Relaxed structures from a DFT study of Ni on C's site in C (Fd-3m)

They can include metastable forms and reference structures, such as a clean host or a free molecule. Learned potentials proposed many of the starting structures, and made any amorphous part.

A periodic cell (C127Ni, charge -1, net moment 3 μB), relaxed in DD-RSH-CAM:
128
Lattice="7.1195 -7.1195 0 7.1195 0 7.1195 0 -7.1195 7.1195" pbc="T T T"
C 4.876 -3.985 1.329
C 3.133 -2.242 1.329
C 6.543 -5.653 1.466
C 1.462 -0.571 1.461
C 7.584 -8.478 2.248
C 5.758 -6.656 2.25
C 3.998 -4.892 2.226
C 2.225 -3.119 2.226
C 6.678 -7.562 3.116
C 4.876 -5.79 3.133
C 8.454 -5.787 3.116
C 3.113 -4.005 3.112
C 6.68 -3.986 3.132
C 1.329 -2.242 3.132
C 4.896 -2.223 3.112
C 3.133 -0.439 3.132
C 7.569 -10.234 4.004
C 5.786 -8.453 4.004
C 9.344 -8.456 4.008
C 4.003 -6.67 4.004
C 7.563 -6.674 4.005
C 2.225 -4.892 3.999
C 5.781 -4.892 4.009
C 4.003 -3.114 4.004
C 6.677 -9.344 4.894
C 4.896 -7.564 4.893
C 8.455 -7.564 4.895
C 3.133 -5.789 4.876
C 6.675 -5.784 4.895
C 10.235 -5.785 4.894
C 1.329 -3.987 4.876
C 4.896 -4.006 4.895
C 8.455 -4.004 4.894
C 3.113 -2.223 4.895
C 6.68 -2.242 4.876
C 4.876 -0.439 4.874
C 7.585 -11.989 5.759
C 5.786 -10.234 5.785
C 9.344 -10.23 5.781
C 4.005 -8.452 5.785
C 7.564 -8.453 5.785
C 11.118 -8.456 5.781
C 2.249 -6.654 5.76
C 5.784 -6.674 5.784
C 9.343 -6.674 5.785
C 4.008 -4.892 5.782
C 7.562 -4.894 5.784
C 5.781 -3.119 5.782
C 1.462 -5.657 6.546
C 6.543 -0.576 6.542
C 6.678 -11.122 6.676
C 4.896 -9.344 6.674
C 8.455 -9.343 6.674
C 3.118 -7.562 6.675
C 6.675 -7.564 6.674
C 10.233 -7.564 6.673
C 4.897 -5.784 6.674
C 8.454 -5.784 6.673
C 12.013 -5.787 6.676
C 3.133 -3.987 6.679
C 6.675 -4.005 6.674
C 10.235 -4.004 6.674
C 4.876 -2.244 6.679
C 8.454 -2.226 6.676
C 9.368 -11.99 7.544
C 12.877 -8.479 7.545
Ni 7.554 -13.794 7.564
C 5.758 -11.988 7.582
C 4.003 -10.234 7.567
C 7.563 -10.233 7.564
C 11.123 -10.234 7.56
C 2.248 -8.478 7.583
C 5.784 -8.453 7.564
C 9.342 -8.453 7.564
C 4.004 -6.674 7.564
C 7.563 -6.674 7.564
C 11.121 -6.674 7.564
C 5.784 -4.895 7.563
C 9.342 -4.895 7.563
C 7.563 -3.115 7.563
C 8.454 -11.122 8.451
C 6.675 -9.343 8.454
C 10.235 -9.344 8.453
C 4.897 -7.564 8.453
C 8.454 -7.564 8.454
C 12.013 -7.561 8.451
C 3.118 -5.786 8.452
C 6.675 -5.784 8.454
C 10.233 -5.784 8.454
C 4.896 -4.004 8.453
C 8.455 -4.005 8.453
C 6.678 -2.226 8.451
C 11.124 -12.015 9.342
C 5.781 -10.229 9.346
C 9.342 -10.234 9.342
C 12.905 -10.234 9.342
C 4.008 -8.456 9.345
C 7.563 -8.454 9.343
C 11.122 -8.452 9.341
C 5.784 -6.674 9.343
C 9.342 -6.674 9.343
C 7.564 -4.895 9.343
C 9.368 -13.814 9.368
C 7.546 -11.989 9.368
C 10.235 -11.125 10.232
C 8.455 -9.344 10.233
C 12.016 -9.342 10.232
C 6.675 -7.564 10.232
C 10.235 -7.563 10.234
C 4.896 -5.784 10.234
C 8.455 -5.784 10.232
C 6.677 -4.004 10.233
C 11.122 -13.798 11.123
C 9.342 -12.015 11.123
C 12.905 -12.015 11.123
C 7.56 -10.234 11.123
C 11.123 -10.234 11.123
C 5.781 -8.456 11.118
C 9.342 -8.452 11.123
C 7.563 -6.674 11.122
C 12.016 -11.125 12.015
C 10.235 -9.343 12.014
C 8.454 -7.561 12.012
C 6.678 -5.786 12.011
C 12.877 -13.812 12.877
C 11.122 -12.016 12.905
C 9.342 -10.234 12.905
C 7.546 -8.479 12.878

A periodic cell (C127Ni, charge -2, net moment 2 μB), relaxed in DD-RSH-CAM:
128
Lattice="7.1195 -7.1195 0 7.1195 0 7.1195 0 -7.1195 7.1195" pbc="T T T"
C 4.882 -3.991 1.325
C 3.134 -2.247 1.328
C 6.564 -5.68 1.439
C 1.46 -0.619 1.511
C 5.768 -6.653 2.241
C 4.002 -4.894 2.224
C 2.224 -3.123 2.228
C 7.585 -8.493 2.263
C 6.677 -7.565 3.116
C 4.882 -5.794 3.128
C 8.45 -5.789 3.115
C 3.114 -4.008 3.111
C 6.682 -3.989 3.129
C 1.323 -2.252 3.142
C 4.897 -2.223 3.113
C 3.134 -0.438 3.137
C 7.569 -10.234 4.004
C 5.783 -8.451 4.005
C 9.343 -8.458 4.012
C 4.005 -6.668 4
C 7.561 -6.676 4.005
C 2.223 -4.89 3.995
C 5.781 -4.893 4.007
C 4.003 -3.114 4.004
C 6.674 -9.344 4.894
C 4.891 -7.564 4.895
C 8.454 -7.564 4.897
C 3.134 -5.79 4.871
C 6.673 -5.785 4.895
C 10.235 -5.785 4.895
C 1.322 -3.976 4.866
C 4.897 -4.006 4.895
C 8.454 -4.005 4.894
C 3.114 -2.221 4.897
C 6.682 -2.24 4.878
C 4.882 -0.435 4.88
C 7.585 -11.975 5.744
C 5.783 -10.232 5.786
C 9.343 -10.226 5.779
C 7.561 -8.453 5.785
C 11.121 -8.454 5.784
C 3.996 -8.449 5.788
C 5.78 -6.673 5.785
C 9.342 -6.675 5.785
C 2.239 -6.64 5.753
C 4.007 -4.891 5.78
C 7.561 -4.895 5.785
C 5.781 -3.118 5.783
C 1.46 -5.609 6.497
C 6.564 -0.549 6.569
C 6.677 -11.122 6.672
C 4.891 -9.343 6.674
C 8.454 -9.341 6.673
C 3.104 -7.558 6.68
C 6.672 -7.564 6.674
C 10.235 -7.563 6.674
C 4.892 -5.784 6.674
C 8.454 -5.784 6.674
C 12.02 -5.787 6.677
C 3.134 -3.981 6.68
C 6.673 -4.005 6.674
C 10.235 -4.005 6.674
C 4.882 -2.238 6.683
C 8.45 -2.226 6.679
C 9.359 -11.983 7.529
C 12.888 -8.47 7.542
Ni 7.669 -13.793 7.563
C 5.768 -11.997 7.585
C 4.005 -10.238 7.569
C 7.561 -10.233 7.562
C 11.124 -10.23 7.558
C 2.239 -8.485 7.598
C 5.78 -8.453 7.564
C 9.342 -8.453 7.563
C 3.996 -6.674 7.564
C 7.561 -6.674 7.564
C 11.126 -6.674 7.564
C 5.78 -4.895 7.563
C 9.342 -4.896 7.564
C 7.561 -3.115 7.565
C 8.45 -11.122 8.448
C 12.02 -7.561 8.45
C 3.104 -5.79 8.447
C 6.673 -9.343 8.453
C 10.235 -9.343 8.453
C 4.892 -7.564 8.453
C 8.454 -7.564 8.453
C 6.672 -5.784 8.453
C 10.235 -5.785 8.453
C 4.891 -4.005 8.453
C 8.454 -4.007 8.454
C 6.677 -2.226 8.455
C 11.115 -12.018 9.339
C 5.781 -10.231 9.345
C 9.339 -10.234 9.339
C 12.903 -10.235 9.341
C 4.007 -8.457 9.347
C 7.561 -8.453 9.342
C 11.124 -8.45 9.34
C 5.78 -6.675 9.342
C 9.342 -6.673 9.342
C 7.561 -4.895 9.342
C 9.359 -13.828 9.375
C 7.539 -11.996 9.361
C 10.23 -11.126 10.232
C 8.454 -9.343 10.233
C 12.014 -9.343 10.232
C 6.673 -7.563 10.232
C 10.235 -7.563 10.232
C 4.891 -5.784 10.233
C 8.454 -5.784 10.23
C 6.674 -4.004 10.233
C 11.124 -13.8 11.127
C 9.339 -12.018 11.123
C 12.903 -12.016 11.122
C 7.559 -10.234 11.123
C 11.12 -10.234 11.123
C 5.781 -8.455 11.12
C 9.339 -8.45 11.123
C 7.561 -6.673 11.122
C 12.014 -11.125 12.014
C 10.23 -9.342 12.015
C 8.45 -7.559 12.012
C 6.677 -5.783 12.011
C 12.888 -13.815 12.886
C 11.124 -12.017 12.907
C 9.339 -10.234 12.907
C 7.539 -8.471 12.886

A periodic cell (C127Ni, charge -4), relaxed in DD-RSH-CAM:
128
Lattice="7.1195 -7.1195 0 7.1195 0 7.1195 0 -7.1195 7.1195" pbc="T T T"
C 4.876 -3.985 1.324
C 3.131 -2.241 1.322
C 6.539 -5.655 1.464
C 1.469 -0.582 1.471
C 7.591 -8.457 2.226
C 5.775 -6.644 2.231
C 3.999 -4.893 2.225
C 2.222 -3.116 2.225
C 6.682 -7.557 3.099
C 4.875 -5.794 3.133
C 8.452 -5.786 3.105
C 3.11 -4.007 3.111
C 6.685 -3.987 3.13
C 1.325 -2.243 3.132
C 4.896 -2.221 3.111
C 3.131 -0.432 3.13
C 7.579 -10.234 4.004
C 9.342 -8.456 4.005
C 5.791 -8.447 3.999
C 4.002 -6.665 4.002
C 7.563 -6.672 3.996
C 2.223 -4.893 4.003
C 5.779 -4.892 4.006
C 4.001 -3.114 4.004
C 6.678 -9.345 4.892
C 4.894 -7.564 4.892
C 8.453 -7.562 4.892
C 3.131 -5.796 4.878
C 6.675 -5.785 4.892
C 10.238 -5.786 4.893
C 1.325 -3.985 4.876
C 4.896 -4.007 4.897
C 8.458 -4.003 4.892
C 3.11 -2.222 4.897
C 6.684 -2.241 4.878
C 4.875 -0.434 4.875
C 7.591 -12.01 5.781
C 5.791 -10.238 5.789
C 9.342 -10.232 5.782
C 7.564 -8.454 5.783
C 11.119 -8.455 5.782
C 4.001 -8.447 5.79
C 5.782 -6.673 5.783
C 9.343 -6.675 5.782
C 2.23 -6.644 5.775
C 4.003 -4.894 5.782
C 7.563 -4.893 5.783
C 5.78 -3.117 5.782
C 1.469 -5.647 6.536
C 6.54 -0.573 6.544
C 6.68 -11.137 6.681
C 4.895 -9.346 6.673
C 8.453 -9.344 6.676
C 3.106 -7.561 6.677
C 6.674 -7.564 6.673
C 10.236 -7.562 6.674
C 4.892 -5.785 6.674
C 8.456 -5.782 6.672
C 12.025 -5.789 6.679
C 3.131 -3.988 6.686
C 6.675 -4.003 6.674
C 10.238 -4.004 6.674
C 4.876 -2.244 6.683
C 8.452 -2.217 6.675
C 9.352 -12.003 7.534
C 12.893 -8.462 7.532
Ni 7.587 -13.793 7.564
C 5.773 -12.005 7.595
C 4.002 -10.235 7.572
C 7.564 -10.241 7.565
C 11.121 -10.232 7.556
C 2.233 -8.465 7.593
C 5.782 -8.455 7.565
C 9.343 -8.455 7.563
C 3.995 -6.674 7.564
C 7.562 -6.674 7.564
C 11.129 -6.674 7.564
C 5.782 -4.894 7.562
C 9.343 -4.893 7.564
C 7.564 -3.108 7.562
C 12.025 -7.559 8.448
C 3.106 -5.787 8.45
C 6.68 -2.211 8.446
C 8.452 -11.131 8.452
C 6.675 -9.346 8.453
C 10.238 -9.344 8.453
C 4.893 -7.563 8.453
C 8.456 -7.565 8.455
C 6.674 -5.784 8.454
C 10.236 -5.785 8.452
C 4.894 -4.002 8.454
C 8.453 -4.003 8.452
C 11.121 -12.02 9.337
C 5.779 -10.231 9.345
C 9.338 -10.237 9.337
C 12.91 -10.23 9.337
C 4.003 -8.454 9.345
C 7.563 -8.455 9.344
C 11.128 -8.447 9.337
C 5.782 -6.675 9.345
C 9.343 -6.673 9.344
C 7.564 -4.894 9.344
C 9.35 -13.823 9.351
C 7.529 -12.002 9.355
C 10.234 -11.125 10.232
C 8.457 -9.345 10.236
C 12.019 -9.341 10.231
C 6.675 -7.564 10.235
C 10.238 -7.562 10.234
C 4.894 -5.784 10.236
C 8.453 -5.786 10.235
C 6.678 -4.003 10.235
C 11.121 -13.803 11.125
C 9.338 -12.02 11.119
C 12.91 -12.02 11.128
C 7.563 -10.234 11.123
C 11.125 -10.234 11.123
C 5.779 -8.455 11.121
C 9.338 -8.448 11.127
C 7.563 -6.676 11.131
C 12.019 -11.126 12.016
C 10.235 -9.342 12.015
C 8.451 -7.562 12.021
C 6.682 -5.791 12.028
C 12.894 -13.824 12.897
C 11.128 -12.021 12.909
C 9.338 -10.231 12.909
C 7.529 -8.466 12.891

A periodic cell (C127Ni, charge -3, net moment 1 μB), relaxed in DD-RSH-CAM:
128
Lattice="7.1195 -7.1195 0 7.1195 0 7.1195 0 -7.1195 7.1195" pbc="T T T"
C 4.874 -3.985 1.321
C 3.133 -2.244 1.323
C 6.537 -5.675 1.443
C 1.48 -0.596 1.485
C 7.593 -8.468 2.239
C 5.763 -6.644 2.236
C 3.996 -4.893 2.224
C 2.221 -3.118 2.225
C 6.678 -7.559 3.103
C 4.873 -5.795 3.131
C 8.449 -5.788 3.104
C 3.11 -4.006 3.11
C 6.681 -3.988 3.127
C 1.322 -2.244 3.134
C 4.896 -2.222 3.111
C 3.134 -0.433 3.133
C 7.573 -10.233 4.003
C 9.341 -8.454 4.007
C 5.788 -8.448 3.999
C 4.002 -6.666 4.001
C 7.561 -6.673 3.996
C 2.221 -4.892 3.999
C 5.779 -4.894 4.006
C 4 -3.113 4.003
C 6.674 -9.344 4.891
C 4.893 -7.564 4.891
C 8.451 -7.561 4.893
C 3.134 -5.793 4.872
C 6.674 -5.784 4.892
C 10.233 -5.783 4.892
C 1.322 -3.982 4.873
C 4.895 -4.005 4.894
C 8.454 -4.001 4.892
C 3.109 -2.22 4.896
C 6.681 -2.236 4.88
C 4.875 -0.431 4.877
C 7.593 -11.998 5.767
C 5.788 -10.236 5.788
C 9.341 -10.228 5.782
C 7.561 -8.453 5.782
C 11.116 -8.453 5.782
C 4 -8.447 5.788
C 5.781 -6.673 5.782
C 9.34 -6.673 5.782
C 2.242 -6.64 5.764
C 4.006 -4.892 5.781
C 7.561 -4.892 5.782
C 5.779 -3.116 5.783
C 1.48 -5.634 6.518
C 6.546 -0.546 6.568
C 6.678 -11.133 6.677
C 4.894 -9.344 6.671
C 8.451 -9.343 6.674
C 3.109 -7.559 6.677
C 6.673 -7.564 6.672
C 10.231 -7.561 6.674
C 4.894 -5.784 6.674
C 8.453 -5.782 6.672
C 12.016 -5.786 6.677
C 3.133 -3.983 6.683
C 6.674 -4.002 6.673
C 10.233 -4.002 6.672
C 4.876 -2.239 6.684
C 8.449 -2.215 6.678
C 9.361 -11.995 7.529
C 12.883 -8.463 7.535
Ni 7.626 -13.787 7.568
C 5.762 -12 7.592
C 4.002 -10.235 7.569
C 7.561 -10.239 7.563
C 11.122 -10.229 7.556
C 2.243 -8.472 7.596
C 5.78 -8.453 7.563
C 9.34 -8.454 7.562
C 3.998 -6.673 7.563
C 7.561 -6.673 7.563
C 11.123 -6.673 7.563
C 5.781 -4.892 7.563
C 9.34 -4.892 7.563
C 7.56 -3.107 7.564
C 8.449 -11.132 8.448
C 12.017 -7.558 8.45
C 3.109 -5.786 8.449
C 6.678 -2.212 8.449
C 6.674 -9.343 8.451
C 10.233 -9.344 8.453
C 4.894 -7.561 8.452
C 8.453 -7.564 8.453
C 6.673 -5.782 8.453
C 10.231 -5.784 8.451
C 4.893 -4.001 8.454
C 8.451 -4.003 8.451
C 11.12 -12.017 9.338
C 5.779 -10.23 9.342
C 9.335 -10.237 9.337
C 12.907 -10.229 9.338
C 4.006 -8.455 9.344
C 7.561 -8.453 9.343
C 11.123 -8.448 9.338
C 5.781 -6.673 9.344
C 9.34 -6.673 9.343
C 7.561 -4.893 9.343
C 9.361 -13.826 9.36
C 7.527 -12.002 9.355
C 10.231 -11.125 10.23
C 8.454 -9.343 10.234
C 12.015 -9.34 10.231
C 6.673 -7.562 10.234
C 10.233 -7.563 10.234
C 4.893 -5.782 10.235
C 8.451 -5.784 10.232
C 6.674 -4.001 10.234
C 11.122 -13.799 11.126
C 9.335 -12.018 11.119
C 12.907 -12.018 11.126
C 7.556 -10.232 11.123
C 11.122 -10.233 11.122
C 5.779 -8.453 11.12
C 9.336 -8.447 11.127
C 7.56 -6.672 11.128
C 12.016 -11.125 12.014
C 10.232 -9.341 12.013
C 8.448 -7.557 12.021
C 6.678 -5.786 12.023
C 12.884 -13.82 12.892
C 11.122 -12.017 12.907
C 9.336 -10.227 12.908
C 7.529 -8.462 12.892

A periodic cell (C127Ni, net moment 2 μB), relaxed in DD-RSH-CAM:
128
Lattice="7.1195 -7.1195 0 7.1195 0 7.1195 0 -7.1195 7.1195" pbc="T T T"
C 4.875 -3.989 1.331
C 3.138 -2.243 1.334
C 6.521 -5.69 1.434
C 1.47 -0.584 1.473
C 5.749 -6.669 2.247
C 3.996 -4.893 2.225
C 2.227 -3.119 2.227
C 7.583 -8.482 2.254
C 6.677 -7.565 3.118
C 4.875 -5.788 3.131
C 8.455 -5.795 3.115
C 3.114 -4.005 3.113
C 6.669 -3.996 3.123
C 1.332 -2.244 3.135
C 4.898 -2.225 3.114
C 3.138 -0.445 3.134
C 7.569 -10.234 4.004
C 5.783 -8.454 4.005
C 9.346 -8.457 4.01
C 4.004 -6.673 4.002
C 7.562 -6.676 4.005
C 2.227 -4.891 3.997
C 5.781 -4.896 4.007
C 4.005 -3.114 4.004
C 6.676 -9.345 4.893
C 4.896 -7.564 4.894
C 8.454 -7.566 4.895
C 3.139 -5.785 4.873
C 6.675 -5.785 4.895
C 10.231 -5.784 4.893
C 1.332 -3.985 4.873
C 4.898 -4.004 4.894
C 8.454 -4.005 4.895
C 3.115 -2.223 4.895
C 6.67 -2.231 4.886
C 4.877 -0.441 4.879
C 7.583 -11.986 5.753
C 5.783 -10.234 5.783
C 9.346 -10.229 5.781
C 4.005 -8.454 5.784
C 7.562 -8.455 5.784
C 11.117 -8.454 5.783
C 2.257 -6.655 5.753
C 5.785 -6.675 5.784
C 9.34 -6.674 5.783
C 4.013 -4.891 5.78
C 7.563 -4.894 5.785
C 5.782 -3.115 5.785
C 1.469 -5.652 6.527
C 6.534 -0.535 6.577
C 6.678 -11.123 6.672
C 4.896 -9.345 6.674
C 8.454 -9.343 6.672
C 3.123 -7.561 6.675
C 6.676 -7.565 6.674
C 10.229 -7.564 6.673
C 4.899 -5.784 6.673
C 8.454 -5.784 6.674
C 11.997 -5.782 6.672
C 3.137 -3.986 6.673
C 6.675 -4.004 6.674
C 10.231 -4.003 6.674
C 4.878 -2.237 6.676
C 8.455 -2.223 6.684
C 9.373 -11.991 7.545
Ni 7.601 -13.786 7.572
C 5.751 -11.995 7.568
C 4.004 -10.236 7.565
C 7.562 -10.235 7.561
C 11.124 -10.231 7.563
C 2.256 -8.48 7.582
C 5.784 -8.455 7.563
C 9.34 -8.455 7.563
C 12.876 -8.469 7.562
C 4.009 -6.674 7.563
C 7.562 -6.674 7.563
C 11.114 -6.674 7.564
C 5.785 -4.894 7.564
C 9.339 -4.893 7.564
C 7.562 -3.114 7.565
C 8.454 -11.126 8.443
C 6.676 -9.344 8.453
C 10.231 -9.345 8.453
C 4.899 -7.565 8.454
C 8.453 -7.564 8.453
C 11.997 -7.565 8.456
C 3.122 -5.788 8.451
C 6.675 -5.784 8.454
C 10.229 -5.784 8.453
C 4.896 -4.004 8.453
C 8.454 -4.005 8.455
C 6.679 -2.226 8.456
C 7.559 -12.015 9.345
C 11.124 -12.015 9.342
C 5.781 -10.232 9.342
C 9.34 -10.237 9.342
C 12.903 -10.234 9.343
C 4.013 -8.457 9.347
C 7.562 -8.454 9.342
C 11.115 -8.456 9.345
C 5.784 -6.674 9.344
C 9.339 -6.674 9.343
C 7.562 -4.894 9.343
C 9.375 -13.813 9.371
C 10.233 -11.126 10.232
C 8.454 -9.344 10.232
C 12.014 -9.344 10.233
C 6.676 -7.564 10.232
C 10.231 -7.563 10.234
C 4.896 -5.784 10.233
C 8.454 -5.783 10.231
C 6.676 -4.003 10.233
C 11.124 -13.795 11.126
C 9.339 -12.015 11.121
C 12.903 -12.013 11.121
C 7.565 -10.233 11.124
C 11.121 -10.234 11.123
C 5.781 -8.452 11.121
C 9.34 -8.453 11.124
C 7.562 -6.672 11.121
C 12.013 -11.124 12.013
C 10.233 -9.343 12.015
C 8.457 -7.554 12.011
C 6.678 -5.781 12.008
C 12.874 -13.795 12.884
C 11.115 -12.012 12.901
C 9.339 -10.231 12.905
C 7.563 -8.452 12.902

A periodic cell (C127Ni, net moment 2 μB), relaxed in HSE06:
128
Lattice="7.1195 -7.1195 0 7.1195 0 7.1195 0 -7.1195 7.1195" pbc="T T T"
C 4.876 -3.989 1.331
C 3.136 -2.244 1.334
C 6.529 -5.698 1.426
C 1.472 -0.587 1.477
C 5.751 -6.669 2.245
C 3.997 -4.893 2.225
C 2.225 -3.12 2.227
C 7.58 -8.483 2.254
C 6.677 -7.565 3.118
C 4.875 -5.788 3.131
C 8.454 -5.793 3.115
C 3.114 -4.005 3.113
C 6.67 -3.998 3.121
C 1.332 -2.244 3.135
C 4.897 -2.224 3.114
C 3.137 -0.444 3.134
C 7.566 -10.234 4.003
C 5.784 -8.455 4.004
C 9.345 -8.457 4.011
C 4.004 -6.673 4.002
C 7.562 -6.676 4.005
C 2.226 -4.891 3.997
C 5.78 -4.895 4.007
C 4.005 -3.114 4.004
C 6.676 -9.345 4.894
C 4.896 -7.565 4.892
C 8.454 -7.565 4.896
C 3.137 -5.784 4.873
C 6.675 -5.785 4.894
C 10.23 -5.784 4.893
C 1.332 -3.984 4.873
C 4.897 -4.003 4.894
C 8.453 -4.004 4.893
C 3.115 -2.223 4.895
C 6.671 -2.23 4.887
C 4.878 -0.44 4.879
C 7.58 -11.987 5.753
C 5.784 -10.235 5.784
C 9.345 -10.228 5.78
C 4.006 -8.454 5.784
C 7.563 -8.454 5.784
C 11.118 -8.454 5.783
C 2.256 -6.658 5.754
C 5.784 -6.675 5.783
C 9.339 -6.673 5.785
C 4.013 -4.892 5.78
C 7.561 -4.893 5.783
C 5.782 -3.116 5.785
C 1.471 -5.649 6.524
C 6.545 -0.522 6.589
C 6.678 -11.123 6.673
C 4.897 -9.345 6.673
C 8.454 -9.343 6.673
C 3.124 -7.562 6.675
C 6.675 -7.564 6.673
C 10.228 -7.565 6.673
C 4.9 -5.784 6.673
C 8.451 -5.783 6.673
C 11.998 -5.783 6.673
C 3.135 -3.986 6.672
C 6.676 -4.003 6.675
C 10.23 -4.003 6.673
C 4.879 -2.238 6.676
C 8.455 -2.224 6.681
C 9.372 -11.992 7.547
Ni 7.61 -13.784 7.573
C 5.753 -11.996 7.569
C 4.004 -10.236 7.564
C 7.562 -10.234 7.562
C 11.124 -10.232 7.563
C 2.254 -8.48 7.58
C 5.785 -8.454 7.562
C 9.339 -8.454 7.564
C 12.878 -8.467 7.56
C 4.01 -6.675 7.563
C 7.562 -6.675 7.563
C 11.112 -6.674 7.563
C 5.784 -4.893 7.564
C 9.34 -4.895 7.562
C 7.563 -3.113 7.565
C 8.453 -11.126 8.444
C 6.674 -9.344 8.453
C 10.23 -9.346 8.453
C 4.9 -7.565 8.454
C 8.452 -7.565 8.454
C 11.999 -7.564 8.455
C 3.124 -5.787 8.451
C 6.676 -5.783 8.453
C 10.228 -5.784 8.454
C 4.897 -4.003 8.454
C 8.454 -4.006 8.453
C 6.677 -2.226 8.455
C 7.557 -12.017 9.343
C 11.125 -12.015 9.343
C 5.781 -10.232 9.343
C 9.338 -10.236 9.341
C 12.903 -10.233 9.344
C 4.012 -8.457 9.346
C 7.561 -8.455 9.343
C 11.115 -8.455 9.343
C 5.785 -6.673 9.342
C 9.34 -6.675 9.343
C 7.563 -4.894 9.343
C 9.374 -13.81 9.371
C 10.232 -11.125 10.23
C 8.453 -9.345 10.233
C 12.011 -9.343 10.233
C 6.675 -7.563 10.232
C 10.231 -7.565 10.234
C 4.897 -5.784 10.233
C 8.454 -5.783 10.231
C 6.675 -4.005 10.233
C 11.124 -13.794 11.126
C 9.34 -12.015 11.122
C 12.902 -12.013 11.123
C 7.562 -10.234 11.123
C 11.12 -10.235 11.123
C 5.782 -8.453 11.121
C 9.339 -8.453 11.124
C 7.563 -6.673 11.122
C 12.012 -11.124 12.014
C 10.233 -9.342 12.014
C 8.455 -7.556 12.012
C 6.677 -5.783 12.008
C 12.876 -13.796 12.886
C 11.115 -12.013 12.902
C 9.34 -10.232 12.903
C 7.559 -8.45 12.905

A periodic cell (C127Ni, charge +1, atomic moments summing to 0.8 μB), relaxed in r2SCAN:
128
Lattice="7.1195 -7.1195 0 7.1195 0 7.1195 0 -7.1195 7.1195" pbc="T T T"
C 4.884 -3.992 1.34
C 3.132 -2.246 1.344
C 6.57 -5.684 1.439
C 1.439 -0.605 1.5
C 5.774 -6.675 2.24
C 4.002 -4.895 2.226
C 2.224 -3.125 2.23
C 7.571 -8.496 2.268
C 6.677 -7.569 3.129
C 4.884 -5.782 3.128
C 8.455 -5.79 3.127
C 3.117 -4.006 3.114
C 6.666 -3.991 3.129
C 1.334 -2.253 3.143
C 4.896 -2.224 3.114
C 3.133 -0.452 3.138
C 7.564 -10.234 4.005
C 5.779 -8.455 4.009
C 9.344 -8.459 4.014
C 4.006 -6.675 4.001
C 7.562 -6.676 4.012
C 2.225 -4.891 3.995
C 5.783 -4.895 4.01
C 4.007 -3.115 4.005
C 6.673 -9.343 4.896
C 4.892 -7.563 4.897
C 8.455 -7.565 4.9
C 3.133 -5.778 4.872
C 6.674 -5.786 4.9
C 10.234 -5.786 4.897
C 1.333 -3.977 4.866
C 4.895 -4.006 4.895
C 8.454 -4.008 4.897
C 3.117 -2.224 4.895
C 6.666 -2.239 4.88
C 4.884 -0.448 4.882
C 7.57 -11.973 5.741
C 5.78 -10.231 5.784
C 9.344 -10.225 5.779
C 3.998 -8.453 5.786
C 7.561 -8.453 5.786
C 11.122 -8.454 5.784
C 2.237 -6.661 5.756
C 5.781 -6.675 5.787
C 9.343 -6.675 5.787
C 4.008 -4.893 5.781
C 7.563 -4.897 5.787
C 5.783 -3.121 5.785
C 1.438 -5.625 6.509
C 6.57 -0.546 6.57
C 6.678 -11.112 6.67
C 4.892 -9.342 6.675
C 8.455 -9.339 6.674
C 3.111 -7.559 6.679
C 6.673 -7.564 6.675
C 10.234 -7.565 6.675
C 4.894 -5.785 6.675
C 8.454 -5.786 6.676
C 12.011 -5.787 6.676
C 3.132 -3.984 6.665
C 6.674 -4.01 6.676
C 10.234 -4.007 6.675
C 4.884 -2.238 6.67
C 8.454 -2.236 6.68
Ni 7.648 -13.794 7.565
C 5.775 -12.002 7.563
C 9.355 -11.989 7.553
C 4.005 -10.238 7.562
C 7.562 -10.227 7.562
C 11.124 -10.231 7.566
C 2.236 -8.48 7.576
C 5.781 -8.453 7.563
C 9.343 -8.452 7.565
C 12.895 -8.467 7.566
C 3.999 -6.675 7.565
C 7.561 -6.675 7.564
C 11.122 -6.675 7.564
C 5.781 -4.897 7.566
C 9.343 -4.897 7.564
C 7.562 -3.122 7.566
C 8.454 -11.114 8.449
C 3.111 -5.791 8.45
C 6.674 -9.34 8.453
C 10.234 -9.342 8.454
C 4.894 -7.564 8.454
C 8.454 -7.563 8.453
C 12.011 -7.562 8.453
C 6.673 -5.786 8.454
C 10.234 -5.785 8.454
C 4.892 -4.008 8.454
C 8.455 -4.01 8.455
C 6.678 -2.238 8.459
C 11.117 -12.016 9.343
C 5.783 -10.228 9.344
C 9.342 -10.231 9.344
C 12.899 -10.238 9.345
C 4.008 -8.456 9.348
C 7.563 -8.453 9.342
C 11.122 -8.453 9.344
C 5.781 -6.674 9.342
C 9.343 -6.674 9.342
C 7.561 -4.896 9.343
C 9.357 -13.808 9.373
C 7.569 -12.003 9.357
C 10.231 -11.125 10.234
C 8.454 -9.342 10.232
C 12.012 -9.344 10.235
C 6.674 -7.563 10.229
C 10.234 -7.563 10.232
C 4.892 -5.786 10.232
C 8.455 -5.784 10.229
C 6.673 -4.006 10.233
C 11.125 -13.794 11.128
C 9.342 -12.015 11.128
C 12.899 -12.014 11.12
C 7.57 -10.234 11.124
C 11.12 -10.235 11.124
C 5.783 -8.454 11.119
C 9.342 -8.453 11.12
C 7.562 -6.673 11.117
C 12.012 -11.124 12.014
C 10.231 -9.344 12.015
C 8.455 -7.559 12.002
C 6.677 -5.781 12
C 12.894 -13.794 12.889
C 11.122 -12.015 12.905
C 9.342 -10.238 12.904
C 7.569 -8.466 12.891
